Relaxed structures: In2AlF5

In In2AlF5, one In atom in 8 was replaced by Tl or Pb. All runs used one cell of 32 atoms, in which the atoms and the lattice relaxed.

In2AlF5 (C2/c), relaxed in rVV10 (our DFT code):
{"group": "C2/c", "cell": {"a": 11.979, "b": 5.85, "c": 7.316, "beta": 90.17}, "sites": [["Al", "4a", 0, 0, 0], ["F", "4e", 0, 0.0892, 0.75], ["F", "8f", 0.0458, 0.2849, 0.4365], ["F", "8f", 0.1436, 0.0975, 0.0233], ["In", "8f", 0.164, 0.4805, 0.17]]}

In2AlF5 (started in C2/c), relaxed in optB88-vdW (SIESTA):
{"group": "P-1", "cell": {"a": 5.919, "b": 6.597, "c": 7.395, "alpha": 88.87, "beta": 89.99, "gamma": 63.4}, "sites": [["Al", "1a", 0, 0, 0], ["Al", "1b", 0, 0, 0.5], ["F", "2i", 0.0606, 0.703, 0.5255], ["F", "2i", 0.0881, 0.9999, 0.75], ["F", "2i", 0.2362, 0.7031, 0.0257], ["F", "2i", 0.2457, 0.0836, 0.0618], ["F", "2i", 0.3289, 0.917, 0.4379], ["In", "2i", 0.3165, 0.3257, 0.3249], ["In", "2i", 0.3581, 0.3256, 0.8246]]}

Tl substituting for In in In2AlF5 (C2/c), 1 in 8, relaxed in rVV10 (our DFT code) (doubtful: the cells may differ in a second way, such as a distortion that only some of them made, so their differences needn't come from the stated change):
32
Lattice="6.1892 -2.9385 0.0766 0.5362 -5.9166 -7.4254 0.3384 5.5553 -7.1082" pbc="T T T"
F 0.766 0.259 -12.73
F 6.065 -4.744 -11.256
F 2.327 -1.014 -11.034
Al 0.692 -0.24 -10.897
F 5.248 -2.37 -10.675
F 1.48 1.347 -10.457
In 4.403 -0.378 -9.487
F 0.615 -0.737 -9.062
In 2.41 -3.195 -8.584
In 2.306 2.592 -8.413
F 6.269 -7.187 -7.943
F 6.2 -1.437 -7.746
F 2.255 -5.43 -7.505
Al 0.454 -0.176 -7.257
F 2.181 0.348 -7.25
F 4.907 -3.617 -7.167
Al 6.509 2.617 -7.025
F 4.768 2.138 -6.928
F 0.879 -1.853 -6.687
F 0.76 3.885 -6.527
In 4.715 -5.847 -6.094
In 4.721 -0.178 -5.93
F 6.48 -2.537 -5.367
In 2.594 -2.926 -5.016
Tl 2.608 2.696 -4.867
F 5.531 -4.598 -4.011
F 1.8 -0.962 -3.757
Al 6.372 -3.058 -3.539
F 4.75 -2.219 -3.408
F 1.012 1.418 -3.149
In 4.05 -0.177 -2.242
F 6.256 -3.567 -1.716

Tl substituting for In in In2AlF5 (C2/c), 1 in 8, relaxed in optB88-vdW (SIESTA) (doubtful: it relaxed to a cell whose proportions differ from the given one's by over 8%):
32
Lattice="5.8965 -3.0013 0.3302 0.2708 -5.9072 -7.3909 0.1759 5.971 -7.4132" pbc="T T T"
F 0.411 0.58 -12.951
F 5.759 -4.636 -11.246
F 2.121 -0.434 -11.2
Al 0.365 0.06 -11.102
F 4.505 -2.417 -10.668
F 0.83 1.773 -10.62
In 4.228 -0.122 -9.582
F 0.315 -0.459 -9.25
In 2.196 -3.082 -8.597
In 2.153 2.883 -8.626
F 5.681 -7.207 -7.53
F 2.015 -5.401 -7.512
F 5.644 -1.265 -7.548
F 1.98 0.587 -7.457
Al 0.234 0.035 -7.4
Al 6.06 2.968 -7.076
F 4.376 -3.493 -6.988
F 0.713 -1.666 -6.933
F 4.3 2.461 -6.937
F 0.636 4.26 -6.946
In 4.167 -5.799 -5.891
In 4.209 0.094 -5.894
F 6.047 -2.459 -5.21
Tl 2.102 3.016 -4.953
In 2.07 -2.801 -4.916
F 5.524 -4.7 -3.858
F 1.844 -0.486 -3.78
Al 5.978 -2.997 -3.359
F 4.216 -2.494 -3.28
F 0.529 1.709 -3.193
In 4.063 -0.139 -2.187
F 5.904 -3.524 -1.515
